Relaxed structures: LiBr

Films of LiBr with (001) faces were cut to different thicknesses. Each has the bulk's composition, and bare surfaces. The in-plane lattice was held at the bulk's, and all atoms relaxed.

LiBr (Fm-3m), relaxed in PBEsol (GPAW):
{"group": "Fm-3m", "cell": {"a": 5.427}, "sites": [["Br", "4b", 0, 0, 0.5], ["Li", "4a", 0, 0, 0]]}

LiBr (Fm-3m), relaxed in SCAN (GPAW):
{"group": "Fm-3m", "cell": {"a": 5.481}, "sites": [["Br", "4b", 0, 0, 0.5], ["Li", "4a", 0, 0, 0]]}

The (001) surface of LiBr (Fm-3m), 8.3 Å film, relaxed in r2SCAN (our DFT code):
6
Lattice="3.875 0 0 0 3.875 0 0 0 18.5084" pbc="T T F"
Br 0 0 6.465
Li 1.938 1.938 6.653
Li 0 0 9.254
Br 1.938 1.938 9.254
Li 1.938 1.938 11.855
Br 0 0 12.043

The (001) surface of LiBr (Fm-3m), 8.3 Å film, relaxed in PBE (our DFT code):
6
Lattice="3.8968 0 0 0 3.8968 0 0 0 18.5084" pbc="T T F"
Br 0 0 6.447
Li 1.948 1.948 6.65
Li 0 0 9.254
Br 1.948 1.948 9.254
Li 1.948 1.948 11.859
Br 0 0 12.061

The (001) surface of LiBr (Fm-3m), 8.3 Å film, relaxed in PBEsol (GPAW):
6
Lattice="3.8376 0 0 0 3.8376 0 0 0 18.5084" pbc="T T F"
Br 0 0 6.487
Li 1.919 1.919 6.665
Li 0 0 9.254
Br 1.919 1.919 9.254
Li 1.919 1.919 11.843
Br 0 0 12.021

The (001) surface of LiBr (Fm-3m), 13.8 Å film, relaxed in r2SCAN (our DFT code):
10
Lattice="3.875 0 0 0 3.875 0 0 0 24.0167" pbc="T T F"
Br 0 0 6.468
Li 1.938 1.938 6.686
Li 0 0 9.193
Br 1.938 1.938 9.28
Br 0 0 12.008
Li 1.938 1.938 12.008
Br 1.938 1.938 14.737
Li 0 0 14.824
Li 1.938 1.938 17.331
Br 0 0 17.549

The (001) surface of LiBr (Fm-3m), 13.8 Å film, relaxed in PBE (our DFT code):
10
Lattice="3.8968 0 0 0 3.8968 0 0 0 24.0167" pbc="T T F"
Br 0 0 6.432
Li 1.948 1.948 6.67
Li 0 0 9.164
Br 1.948 1.948 9.263
Br 0 0 12.008
Li 1.948 1.948 12.008
Br 1.948 1.948 14.754
Li 0 0 14.853
Li 1.948 1.948 17.347
Br 0 0 17.585

The (001) surface of LiBr (Fm-3m), 13.8 Å film, relaxed in PBEsol (GPAW):
10
Lattice="3.8376 0 0 0 3.8376 0 0 0 24.0167" pbc="T T F"
Br 0 0 6.514
Li 1.919 1.919 6.726
Li 0 0 9.224
Br 1.919 1.919 9.31
Br 0 0 12.008
Li 1.919 1.919 12.008
Br 1.919 1.919 14.706
Li 0 0 14.793
Li 1.919 1.919 17.291
Br 0 0 17.503

The (001) surface of LiBr (Fm-3m), 16.5 Å film, relaxed in r2SCAN (our DFT code):
12
Lattice="3.875 0 0 0 3.875 0 0 0 26.7709" pbc="T T F"
Br 0 0 6.469
Li 1.938 1.938 6.691
Li 0 0 9.184
Br 1.938 1.938 9.285
Br 0 0 12.006
Li 1.938 1.938 12.048
Li 0 0 14.723
Br 1.938 1.938 14.765
Br 0 0 17.486
Li 1.938 1.938 17.587
Li 0 0 20.08
Br 1.938 1.938 20.302

The (001) surface of LiBr (Fm-3m), 16.5 Å film, relaxed in PBE (our DFT code):
12
Lattice="3.8968 0 0 0 3.8968 0 0 0 26.7709" pbc="T T F"
Br 0 0 6.428
Li 1.948 1.948 6.674
Li 0 0 9.145
Br 1.948 1.948 9.265
Br 0 0 11.999
Li 1.948 1.948 12.054
Li 0 0 14.717
Br 1.948 1.948 14.771
Br 0 0 17.506
Li 1.948 1.948 17.626
Li 0 0 20.097
Br 1.948 1.948 20.343

The (001) surface of LiBr (Fm-3m), 16.5 Å film, relaxed in PBEsol (GPAW):
12
Lattice="3.8376 0 0 0 3.8376 0 0 0 26.7709" pbc="T T F"
Br 0 0 6.532
Li 1.919 1.919 6.75
Li 0 0 9.232
Br 1.919 1.919 9.334
Br 0 0 12.017
Li 1.919 1.919 12.062
Li 0 0 14.709
Br 1.919 1.919 14.754
Br 0 0 17.437
Li 1.919 1.919 17.539
Li 0 0 20.021
Br 1.919 1.919 20.239
